Relaxed structures: Sc2InAl3N6

In Sc2InAl3N6, one N atom in 24 (next to 4 Al and 2 In) was replaced by O or P. All runs used one cell of 48 atoms, in which the atoms and the lattice relaxed.

Sc2InAl3N6 (Pmm2), relaxed in r2SCAN:
{"group": "Pmm2", "cell": {"a": 3.023, "b": 4.377, "c": 9.15}, "sites": [["Al", "1b", 0, 0.5, 0.0095], ["Al", "1b", 0, 0.5, 0.3191], ["Al", "1c", 0.5, 0, 0.1658], ["In", "1c", 0.5, 0, 0.4925], ["N", "1a", 0, 0, 0.0171], ["N", "1a", 0, 0, 0.3103], ["N", "1a", 0, 0, 0.6775], ["N", "1d", 0.5, 0.5, 0.1633], ["N", "1d", 0.5, 0.5, 0.4785], ["N", "1d", 0.5, 0.5, 0.8485], ["Sc", "1b", 0, 0.5, 0.6689], ["Sc", "1c", 0.5, 0, 0.849]]}

Sc2InAl3N6 (Pmm2), relaxed in PBEsol:
{"group": "Pmm2", "cell": {"a": 3.022, "b": 4.361, "c": 9.129}, "sites": [["Al", "1b", 0, 0.5, 0.0084], ["Al", "1b", 0, 0.5, 0.3195], ["Al", "1c", 0.5, 0, 0.1655], ["In", "1c", 0.5, 0, 0.4938], ["N", "1a", 0, 0, 0.0164], ["N", "1a", 0, 0, 0.3107], ["N", "1a", 0, 0, 0.6791], ["N", "1d", 0.5, 0.5, 0.1627], ["N", "1d", 0.5, 0.5, 0.4792], ["N", "1d", 0.5, 0.5, 0.8468], ["Sc", "1b", 0, 0.5, 0.6692], ["Sc", "1c", 0.5, 0, 0.8486]]}

O substituting for N (next to 4 Al and 2 In) in Sc2InAl3N6 (Pmm2), 1 in 24, relaxed in r2SCAN:
{"group": "Fmm2", "cell": {"a": 8.749, "b": 12.046, "c": 18.368}, "sites": [["Al", "8b", 0.25, 0.25, 0.0905], ["Al", "8b", 0.25, 0.25, 0.2459], ["Al", "8c", 0, 0.1263, 0.6684], ["Al", "8c", 0, 0.1266, 0.1688], ["Al", "8d", 0.2348, 0, 0.5904], ["Al", "8d", 0.2497, 0, 0.2453], ["In", "8c", 0, 0.1261, 0.5027], ["In", "8c", 0, 0.1266, 0.0023], ["N", "4a", 0, 0, 0.2396], ["N", "4a", 0, 0, 0.412], ["N", "4a", 0, 0, 0.5949], ["N", "4a", 0, 0, 0.7409], ["N", "4a", 0, 0, 0.9131], ["N", "8c", 0, 0.2481, 0.0947], ["N", "8c", 0, 0.2497, 0.4116], ["N", "8c", 0, 0.2498, 0.741], ["N", "16e", 0.249, 0.1238, 0.013], ["N", "16e", 0.2491, 0.1241, 0.1674], ["N", "16e", 0.25, 0.125, 0.3238], ["O", "4a", 0, 0, 0.0974], ["Sc", "8b", 0.25, 0.25, 0.4139], ["Sc", "8c", 0, 0.1247, 0.8261], ["Sc", "8c", 0, 0.1247, 0.3261], ["Sc", "8d", 0.2498, 0, 0.4149]]}

O substituting for N (next to 4 Al and 2 In) in Sc2InAl3N6 (Pmm2), 1 in 24, relaxed in PBEsol:
{"group": "Fmm2", "cell": {"a": 8.715, "b": 12.047, "c": 18.322}, "sites": [["Al", "8b", 0.25, 0.25, 0.0902], ["Al", "8b", 0.25, 0.25, 0.2463], ["Al", "8c", 0, 0.1261, 0.6685], ["Al", "8c", 0, 0.1266, 0.169], ["Al", "8d", 0.2363, 0, 0.5903], ["Al", "8d", 0.2497, 0, 0.246], ["In", "8c", 0, 0.1259, 0.5022], ["In", "8c", 0, 0.1268, 0.0014], ["N", "4a", 0, 0, 0.2402], ["N", "4a", 0, 0, 0.4113], ["N", "4a", 0, 0, 0.5948], ["N", "4a", 0, 0, 0.7413], ["N", "4a", 0, 0, 0.9122], ["N", "8c", 0, 0.2482, 0.0945], ["N", "8c", 0, 0.2496, 0.4108], ["N", "8c", 0, 0.2497, 0.7414], ["N", "16e", 0.2487, 0.1237, 0.0125], ["N", "16e", 0.2489, 0.1241, 0.1677], ["N", "16e", 0.25, 0.125, 0.3247], ["O", "4a", 0, 0, 0.0974], ["Sc", "8b", 0.25, 0.25, 0.4137], ["Sc", "8c", 0, 0.1247, 0.8264], ["Sc", "8c", 0, 0.1247, 0.3264], ["Sc", "8d", 0.2498, 0, 0.4147]]}

P substituting for N (next to 4 Al and 2 In) in Sc2InAl3N6 (Pmm2), 1 in 24, relaxed in r2SCAN:
48
Lattice="-6.1184 4.4789 -0.0062 6.1184 4.4789 -0.0062 0 -4.4657 -9.1882" pbc="T T T"
Sc -1.509 -2.22 -7.818
Sc 1.501 -2.22 -7.818
N -4.606 -0.001 -7.816
N 4.597 -0.001 -7.816
Sc -1.527 2.214 -7.769
Sc 1.518 2.214 -7.769
N -1.546 0.021 -7.75
N 1.537 0.021 -7.75
N -0.004 -2.234 -6.278
N -3.072 2.251 -6.253
N 3.063 2.251 -6.253
Sc -3.064 0.007 -6.169
Sc 3.055 0.007 -6.169
N -0.004 2.245 -6.217
Sc -0.004 4.482 -6.203
Sc -0.004 0.005 -6.108
In -4.534 2.226 -4.635
In 4.525 2.226 -4.635
In -1.552 2.251 -4.557
In 1.544 2.251 -4.557
N -1.54 4.46 -4.452
N 1.531 4.46 -4.452
N -1.562 0.057 -4.415
N 1.553 0.057 -4.415
Al -0.004 4.35 -3.062
Al -0.004 0.236 -2.887
N -0.004 2.334 -2.868
N -3.027 2.355 -2.852
N 3.018 2.355 -2.852
Al -3.145 4.357 -2.941
Al 3.137 4.357 -2.941
P -0.004 6.802 -2.82
Al -1.523 2.286 -1.496
Al 1.514 2.286 -1.496
N -1.645 4.486 -1.47
N 1.636 4.486 -1.47
N -4.616 4.72 -1.467
N 4.607 4.72 -1.467
Al -1.777 6.42 -1.459
Al 1.768 6.42 -1.459
N -0.004 2.475 -0.154
Al -0.004 8.772 -0.152
N -3.066 2.34 -0.118
N 3.057 2.34 -0.118
Al -3.156 4.362 -0.07
Al 3.147 4.362 -0.07
N -0.004 6.674 -0.095
Al -0.004 4.467 -0.029
